HfAuGa (F-43m)

The starting structure is a calculated one from the Alexandria database (agm002213509).

r2SCAN: meta-GGA DFT (VASP), gave the structure
HSE06: hybrid DFT (VASP), at the r2SCAN geometry
PBEsol: plane-wave DFT (Quantum ESPRESSO), relaxed for itself

Computing times, on virtual CPUs of a shared Intel Xeon server
Method | k-points | One run
r2SCAN (VASP) | 8×8×8 | not given
PBEsol (Quantum ESPRESSO) | 8×8×8 | 68 s on 1 CPU
r2SCAN-L (VASP) | 8×8×8 | not given
MS2 (GPAW) | 8×8×8 | not given
HSE06 (VASP) | 5×5×5 | not given
HSEsol (VASP) | 5×5×5 | not given
RPA@r2SCAN (VASP) | n/a | not given
One run is the wall time to compute the 3-atom cell from scratch, at fixed geometry with those k-points, plus any analysis of its bands, orbitals and charges, which differs between methods. The RPA's time for a cell covers about twenty starts of its program, on the primitive cell and several k-meshes, which count as one run.

A mobility here is the drift mobility that phonons alone allow, with no impurities, defects or alloy disorder; a Hall mobility can be 0.6 to 2 times that. It is from the Boltzmann equation at the r2SCAN geometry, with bands fitted to a separate HSE06 run and spin–orbit coupling added. The phonons and couplings are PBEsol's, as the program for them takes no meta-GGA. The phonons are adjusted to match the speeds of sound and zone-centre vibrations of r2SCAN (VASP), and PBEsol's permittivity is lowered by a rule tuned to measured ones. In tests with r2SCAN the mobility was 0.7 to 1.2 times the highest measured one for the purest crystals (Si, Ge, GaAs and InP). Across 33 crystals this ratio was typically 1.3, as it was with PBEsol, and between 0.8 and 5 in four cases out of five. A change of under about 10% can be numerical.

Cubic, F-43m (No. 216), with a = 6.213 Å
Ga 4b (0, 0, 1/2)
Hf 4a (0, 0, 0)
Au 4c (1/4, 1/4, 1/4)

At 0 K, r2SCAN finds no imaginary vibration at the zone centre. The RPA's numerical error is about 5 meV per atom in a crystal with a clear gap and 15 in one without, or at times three times that, so it doesn't resolve smaller differences. In RPA@r2SCAN (VASP), at the r2SCAN geometry, this crystal's formation energy from the elements is −0.465 eV/atom.

Property | Method and value
Band gap (eV) | r2SCAN gives 0.71, HSE06 gives 0.84, PBEsol gives 0.57
Formation energy (eV/atom) | r2SCAN gives −0.587, PBEsol gives −0.525
Volume per atom (Å³) | r2SCAN gives 19.98, PBEsol gives 19.78
Electron mobility at 300 K (mean over directions), in cm²/(V s) | r2SCAN gives 331

In r2SCAN the gap is indirect; the valence edge is mainly Hf d and Au p; the conduction edge is mainly Hf d and Au d.